Relaxed structures: CaPd2Ge2

Films of CaPd2Ge2 with (100) faces were cut to different thicknesses. Each has the bulk's composition, and bare surfaces. Indices refer to the conventional cell of the ordered crystal (I4/mmm). The in-plane lattice was held at the bulk's, and all atoms relaxed.

The (100) surface of CaPd2Ge2 (I4/mmm), 4.4 Å film, relaxed in PBE (VASP):
10
Lattice="10.1934 0 0 0 4.3512 0 0 0 15.1756" pbc="T T F"
Ge 1.328 2.176 6.254
Ge 8.866 2.176 6.254
Pd 2.426 0 6.726
Pd 7.767 0 6.726
Ca 5.097 2.176 6.848
Ca 0 0 8.327
Pd 2.671 2.176 8.45
Pd 7.523 2.176 8.45
Ge 3.769 0 8.921
Ge 6.424 0 8.921
